Computed properties of Zn3Ge (Pm-3m)

Zn3Ge was modelled from Cu3Ge (Pm-3m) by replacing Cu by Zn.

Method
The geometry is from r2SCAN (500 eV cutoff) under symmetry constraints. Values from the hybrid HSE06 follow a separate relaxation.

Computing times, on virtual CPUs of a shared AMD EPYC server
Method | k-points | One run
r2SCAN | 10×10×10 | 21 s on 1 CPU
r2SCAN+D3(BJ)+SOC | 10×10×10 | 31 s on 1 CPU
HSE06 | 8×8×8 | 25 s on 4 CPUs
One run is the wall time to compute the 4-atom cell from scratch, at fixed geometry with those k-points, plus any analysis of its bands, orbitals and charges, which differs between methods.

A machine-learned potential finds that this structure, once disturbed, distorts and gains at least 38 meV per atom. The plasma energy is the unscreened one, from the bands' slopes on the Fermi surface, which was sampled on a fine grid of its own, and not on the k-mesh. It is not the plasmon's energy, which is shifted by transitions between bands. Among metals that have been measured, Drude fits to optical data mostly come within 10% of such values for simple and noble metals. They are up to about 40% lower for transition metals and their compounds, and lower still for strongly correlated ones. The product ρλ of resistivity and mean free path follows from the Fermi surface alone, which was sampled on a fine grid of its own, and not on the k-mesh. It assumes one mean free path λ for all electrons, and gives neither ρ nor λ by itself. The smaller it is, the less resistivity a thin film's or wire's surfaces add. As a guide to real films it is rough: among metals that have been measured, fits to resistivity against thickness match it for some, and are larger for most, at times tenfold. HSE06 tends to make a metal's bands too wide and its moments too large, so a GGA is often nearer to measurement.

Structure
The crystal is cubic (Pm-3m). Its primitive cell in extended XYZ format, in Å:
4
Lattice="3.9646 0 0 0 3.9646 0 0 0 3.9646" pbc="T T T"
Zn 0 1.982 1.982
Zn 1.982 0 1.982
Zn 1.982 1.982 0
Ge 0 0 0

Stability
At 0 K, PBEsol in a DFT program finds no imaginary vibration at the zone centre, though the machine-learned potential PET-OMAD-S finds almost no stiffness against one strain. In r2SCAN it is unstable against its elements.

Properties
Method | Formation energy (eV/atom) | Volume per atom (Å³) | Drude plasma energy (mean over directions), in eV | Resistivity times mean free path, ρλ (mean over directions), in 10⁻¹⁶ Ω m²
r2SCAN | 0.189 | 15.58 | 10.50 | 6.78
HSE06 | 0.148 | 16.28 | n/a | n/a

It has no band gap in r2SCAN, and the states at the Fermi level are mainly Zn s, Ge p and Zn p. It has none in HSE06 either.